Relaxed structures: Sc2Si2O7

In Sc2Si2O7, one Sc atom in 8 was replaced by As, Rh or Gd. All runs used one cell of 44 atoms, in which the atoms and the lattice relaxed.

As substituting for Sc in Sc2Si2O7 (C2/m), 1 in 8, relaxed in PBEsol:
{"group": "C2", "cell": {"a": 12.474, "b": 8.504, "c": 10.188, "beta": 110.65}, "sites": [["As", "2a", 0, 0.0754, 0], ["O", "4c", 0.0157, 0.2492, 0.8819], ["O", "4c", 0.0163, 0.7442, 0.38], ["O", "4c", 0.0623, 0.404, 0.6728], ["O", "4c", 0.0647, 0.5958, 0.1705], ["O", "4c", 0.0648, 0.087, 0.6726], ["O", "4c", 0.0755, 0.9137, 0.1935], ["O", "4c", 0.1222, 0.7645, 0.877], ["O", "4c", 0.1267, 0.243, 0.3678], ["O", "4c", 0.1825, 0.5855, 0.5764], ["O", "4c", 0.1831, 0.4136, 0.075], ["O", "4c", 0.1843, 0.9036, 0.5799], ["O", "4c", 0.1887, 0.0988, 0.0856], ["O", "4c", 0.2312, 0.2491, 0.8715], ["O", "4c", 0.2378, 0.7436, 0.3758], ["Sc", "2a", 0, 0.4514, 0], ["Sc", "2b", 0, 0.5529, 0.5], ["Sc", "2b", 0, 0.9353, 0.5], ["Sc", "4c", 0.2487, 0.0583, 0.7492], ["Sc", "4c", 0.2497, 0.9391, 0.2517], ["Si", "4c", 0.0096, 0.2443, 0.7156], ["Si", "4c", 0.0128, 0.7548, 0.2184], ["Si", "4c", 0.2387, 0.7446, 0.5365], ["Si", "4c", 0.2416, 0.2556, 0.0361]]}

Rh substituting for Sc in Sc2Si2O7 (C2/m), 1 in 8, relaxed in PBEsol:
{"group": "C2", "cell": {"a": 12.46, "b": 8.447, "c": 10.193, "beta": 111.37}, "sites": [["O", "4c", 0.0083, 0.2543, 0.8716], ["O", "4c", 0.0183, 0.7508, 0.3794], ["O", "4c", 0.0548, 0.9145, 0.1677], ["O", "4c", 0.0644, 0.5944, 0.1696], ["O", "4c", 0.0665, 0.4091, 0.6731], ["O", "4c", 0.0683, 0.0899, 0.6725], ["O", "4c", 0.124, 0.2447, 0.3888], ["O", "4c", 0.1312, 0.7307, 0.8674], ["O", "4c", 0.1758, 0.0877, 0.0702], ["O", "4c", 0.1837, 0.4094, 0.0765], ["O", "4c", 0.1857, 0.5908, 0.5789], ["O", "4c", 0.1873, 0.9094, 0.58], ["O", "4c", 0.2264, 0.7536, 0.3657], ["O", "4c", 0.2331, 0.2519, 0.8721], ["Rh", "2a", 0, 0.0746, 0], ["Sc", "2a", 0, 0.4432, 0], ["Sc", "2b", 0, 0.5583, 0.5], ["Sc", "2b", 0, 0.9409, 0.5], ["Sc", "4c", 0.2455, 0.9427, 0.2468], ["Sc", "4c", 0.2482, 0.56, 0.2488], ["Si", "4c", 0.0065, 0.7511, 0.2132], ["Si", "4c", 0.0104, 0.2482, 0.7114], ["Si", "4c", 0.2351, 0.2482, 0.0329], ["Si", "4c", 0.2376, 0.75, 0.5313]]}

Gd substituting for Sc in Sc2Si2O7 (C2/m), 1 in 8, spin-polarized, relaxed in PBEsol:
{"group": "C2", "cell": {"a": 12.523, "b": 8.523, "c": 10.232, "beta": 110.6}, "sites": [["Gd", "2a", 0, 0.0437, 0], ["O", "4c", 0.0116, 0.746, 0.3755], ["O", "4c", 0.0213, 0.255, 0.8791], ["O", "4c", 0.0614, 0.4042, 0.6664], ["O", "4c", 0.0634, 0.0888, 0.6715], ["O", "4c", 0.0641, 0.592, 0.1709], ["O", "4c", 0.0828, 0.9082, 0.1948], ["O", "4c", 0.1144, 0.7859, 0.8901], ["O", "4c", 0.127, 0.2457, 0.3664], ["O", "4c", 0.1814, 0.5877, 0.5738], ["O", "4c", 0.1828, 0.9042, 0.5775], ["O", "4c", 0.1863, 0.4087, 0.0805], ["O", "4c", 0.2056, 0.096, 0.0928], ["O", "4c", 0.2321, 0.2477, 0.8708], ["O", "4c", 0.2386, 0.7425, 0.3771], ["Sc", "2a", 0, 0.44, 0], ["Sc", "2b", 0, 0.5571, 0.5], ["Sc", "2b", 0, 0.938, 0.5], ["Sc", "4c", 0.2422, 0.4383, 0.7432], ["Sc", "4c", 0.2484, 0.0576, 0.7487], ["Si", "4c", 0.0094, 0.2477, 0.7148], ["Si", "4c", 0.0156, 0.7522, 0.2183], ["Si", "4c", 0.2395, 0.746, 0.5369], ["Si", "4c", 0.2472, 0.2563, 0.0369]]}
